Computed properties of Cu2CdSnSe3Te (Amm2)

This crystal was modelled from Cu2CdSnSe3Te (Cm) by rearranging the Se and Te atoms into a pattern of space group Amm2.

We optimised the atoms and lattice with plane-wave r2SCAN in VASP, keeping the symmetry. We then ran the hybrid HSE06 (VASP) on the result. For comparison we relaxed it with PBEsol (GPAW) and the machine-learned potential PET-OMAD-S.

Computing times, on virtual CPUs of a shared Intel Xeon server
Method | k-points | One run
r2SCAN (VASP) | 4×4×3 | not given
r2SCAN (GPAW) | 4×4×3 | 19 min on 8 CPUs
PBEsol (GPAW) | 4×4×3 | 3 min on 6 CPUs
r2SCAN0 (VASP) | 2×2×2 | not given
HSE06 (VASP) | 2×2×2 | not given
PET-OMAD-S | n/a | under 1 s on 1 CPU
One run is the wall time to compute the 16-atom cell from scratch, at fixed geometry with those k-points, plus any analysis of its bands, orbitals and charges, which differs between methods.

Spin-orbit coupling is left out of the properties listed below, though the crystal holds Te.

Band gap (eV): r2SCAN gives 0.00, HSE06 gives 0.37, PBEsol gives 0.00
Formation energy (eV/atom): r2SCAN gives −0.392, PBEsol gives −0.285, PET-OMAD-S gives −0.281
Volume per atom (Å³): r2SCAN gives 25.99, PBEsol gives 25.36, PET-OMAD-S gives 25.33
Bulk modulus (GPa): PET-OMAD-S gives 56

It has no band gap in r2SCAN.

At 0 K, PET-OMAD-S finds no imaginary vibration at the zone centre. In r2SCAN another ordering, of space group Cm, lies 6 meV/atom lower.

data_Cu2CdSnSe3Te
_symmetry_space_group_name_H-M 'Amm2'
_symmetry_Int_Tables_number 38
_cell_length_a 8.45
_cell_length_b 8.412
_cell_length_c 11.699
_cell_angle_alpha 90
_cell_angle_beta 90
_cell_angle_gamma 90
loop_
_atom_site_label
_atom_site_fract_x
_atom_site_fract_y
_atom_site_fract_z
Cu1 0.2501 0.2373 0.4819
Se1 0.2554 0 0.5983
Te1 0.2495 0 0.0938
Se2 0 0.2435 0.3781
Se3 0.5 0.2586 0.3777
Cd1 0 0 0.738
Cd2 0.5 0 0.2486
Sn1 0.5 0 0.7358
Sn2 0 0 0.2439

Cu has 3 Se at 2.42 to 2.44 and 1 Te at 2.57 Å.